Crystal record: Sr4Bi2PN (Amm2)

Sr4Bi2PN was modelled from Sr4In2PN (Amm2; itself made from Ca2AuN by substitution) by replacing In by Bi.

Structure relaxed by r2SCAN in our DFT code. Relaxed separately: PBE (our DFT code), the machine-learned potential MACE-MPA-0 and r2SCAN+D3(BJ) (our DFT code).

Computing times, on virtual CPUs of a shared Intel Xeon (Granite Rapids) server
Method | k-points | One run
r2SCAN (our DFT code) | 9×7×9 | 2 min on 2 CPUs
r2SCAN (VASP) | 9×7×9 | not given
PBE (our DFT code) | 9×7×9 | 2.6 min on 1 CPU
r2SCAN+D3(BJ) (our DFT code) | 9×7×9 | 2.7 min on 2 CPUs
MACE-MPA-0 | n/a | under 1 s on 1 CPU
One run is the wall time to compute the 8-atom cell from scratch, at fixed geometry with those k-points, plus any analysis of its bands, orbitals and charges, which differs between methods.

The density of states is a broadened average over interpolated bands, and can be 20% or more from the value at the Fermi level itself. The orbitals' densities at the program's own Fermi level add up to more than the r2SCAN density of states. Two such values in three are over 10% too low, and some by half. The formation energy's elemental references include orthorhombic P.

The crystal is orthorhombic (Amm2). Its primitive cell in extended XYZ format, in Å:
8
Lattice="0 -4.085 0 5.6417 0 0 0 2.0425 10.7371" pbc="T T T"
N 2.821 0 4.069
P 0 -2.043 6.598
Sr 0 0 8.672
Sr 2.821 -2.043 2.39
Sr 0 0 4.422
Sr 2.821 -2.043 5.824
Bi 2.821 -2.043 10.114
Bi 0 0 0.861

Method | Formation energy (eV/atom) | Volume per atom (Å³) | Density of states at E_F (states/eV per atom)
r2SCAN | −0.832 | 30.93 | 0.28
PBE | −0.690 | 31.32 | 0.30
MACE-MPA-0 | −0.707 | 31.56 | n/a
r2SCAN+D3(BJ) | −0.862 | 30.23 | 0.28

It has no band gap in r2SCAN.

At 0 K, MACE-MPA-0 finds it unstable, with imaginary vibration at the zone centre (down to 95i cm⁻¹).